ZnGa2Se3Te (P1)

ZnGa2Se3Te was built from ZnAl2Se3Te (P1) by replacing Al by Ga.

r2SCAN: meta-GGA DFT (our DFT code), gave the structure
HSE06: hybrid DFT (VASP), at the r2SCAN geometry
PBEsol: plane-wave DFT (our DFT code), relaxed for itself
PET-OMAD-S: machine-learned potential, relaxed for itself

Computing times, on virtual CPUs of a shared AMD EPYC server
Method | k-points | One run
r2SCAN (our DFT code) | 5×5×5 | 3 min on 1 CPU
PBEsol (our DFT code) | 5×5×5 | 1.7 min on 1 CPU
rSCAN (GPAW) | 5×5×5 | not given
HSE06 (VASP) | 3×3×3 | not given
DD-r2SCANH (VASP) | 3×3×3 | not given
PET-OMAD-S | n/a | under 1 s on 1 CPU
One run is the wall time to compute the 7-atom cell from scratch, at fixed geometry with those k-points, plus any analysis of its bands, orbitals and charges, which differs between methods. One run of DD-r2SCANH (VASP) leaves out the run for its permittivity.

Spin-orbit coupling is left out of the properties listed below, though the crystal holds Te.

Property | Method and value
Band gap (eV) | r2SCAN gives 1.71, HSE06 gives 2.14, PBEsol gives 1.18
Formation energy (eV/atom) | r2SCAN gives −0.683, PBEsol gives −0.537, PET-OMAD-S gives −0.537
Volume per atom (Å³) | r2SCAN gives 25.88, PBEsol gives 25.09, PET-OMAD-S gives 25.07
Mean static permittivity | r2SCAN gives 10.4
Bulk modulus (GPa) | PBEsol gives 40, PET-OMAD-S gives 39
Harmonic-mean electron mass (m_e) | r2SCAN gives 0.162, PBEsol gives 0.124

In r2SCAN the gap is direct; the valence edge is mainly Se p and Te p; the conduction edge is mainly Ga s, Zn s and Se p.

At 0 K, r2SCAN finds no imaginary vibration at the zone centre.

The crystal is triclinic (P1). Its primitive cell in extended XYZ format, in Å:
7
Lattice="5.6777 0.0043 0.0036 -0.1161 5.7101 -0.0046 -2.726 -2.7503 5.5888" pbc="T T T"
Ga -0.131 2.893 2.721
Ga -0.036 0.19 5.587
Zn 0.001 0.001 0.012
Se -1.504 1.477 4.138
Se 1.389 1.481 1.445
Se 4.073 4.344 1.437
Te 1.543 -1.177 4.023

Zn has 3 Se at 2.47 to 2.48 and 1 Te at 2.64 Å; Ga has 3 Se at 2.43 to 2.44 and 1 Te at 2.61 Å.